Computed properties of NaPS (P21/m)

This crystal was built from LiSbS (P21/m) by replacing Sb by P, then replacing Li by Na.

Structure relaxed by r2SCAN in our DFT code. Also run on that structure: the hybrid HSE06 (our DFT code). Relaxed separately: PBEsol (our DFT code).

Computing times, on virtual CPUs of a shared AMD EPYC server
Method | k-points | One run
r2SCAN (our DFT code) | 6×7×4 | 37 s on 1 CPU
r2SCAN (GPAW) | 6×7×4 | not given
PBEsol (our DFT code) | 6×7×4 | 22 s on 1 CPU
SCAN (GPAW) | 6×7×4 | not given
HSE06 (our DFT code) | 4×4×3 | 32 s on 1 CPU
RPA@r2SCAN (VASP) | n/a | not given
One run is the wall time to compute the 6-atom cell from scratch, at fixed geometry with those k-points, plus any analysis of its bands, orbitals and charges, which differs between methods. Semilocal runs correct the energies, forces and stresses of HSE06 (our DFT code) for a coarse k-mesh, and a single run's time leaves them out. The RPA's time for a cell covers about twenty starts of its program, on the primitive cell and several k-meshes, which count as one run.

The cell's proportions changed by 38% as it relaxed. A machine-learned potential finds that this structure, once disturbed, distorts and gains at least 23 meV per atom. The formation energy's elemental references include orthorhombic P and the S8 molecule. The HSE06 k-mesh is coarse, which can put its gap about 0.1 eV off.

Property | r2SCAN | HSE06 | PBEsol
Band gap (eV) | 0.48 | 1.06 | 0.11
Formation energy (eV/atom) | −0.710 | n/a | −0.578
Volume per atom (Å³) | 22.27 | n/a | 22.00
Harmonic-mean electron mass (m_e) | 0.352 | 0.355 | n/a
Harmonic-mean hole mass (m_e) | 0.45 | 0.47 | n/a
Highest TO phonon at Γ (cm⁻¹) | n/a | n/a | 539

In r2SCAN the gap is indirect; the valence edge is mainly S p.

At 0 K, PBEsol finds it unstable against strain. The RPA's numerical error is about 5 meV per atom in a crystal with a clear gap and 15 in one without, or at times three times that, so it doesn't resolve smaller differences. In RPA@r2SCAN (VASP), at the r2SCAN geometry, this crystal's formation energy from the elements is −0.762 eV/atom.

data_NaPS
_symmetry_space_group_name_H-M 'P21/m'
_symmetry_Int_Tables_number 11
_cell_length_a 5.713
_cell_length_b 3.623
_cell_length_c 6.498
_cell_angle_alpha 90
_cell_angle_beta 96.54
_cell_angle_gamma 90
loop_
_atom_site_label
_atom_site_fract_x
_atom_site_fract_y
_atom_site_fract_z
Na1 0.2481 0.75 0.1446
S1 0.262 0.25 0.8176
P1 0.132 0.25 0.5094

Na has 2 P at 3.11 and 4 S at 2.78 to 2.95 Å.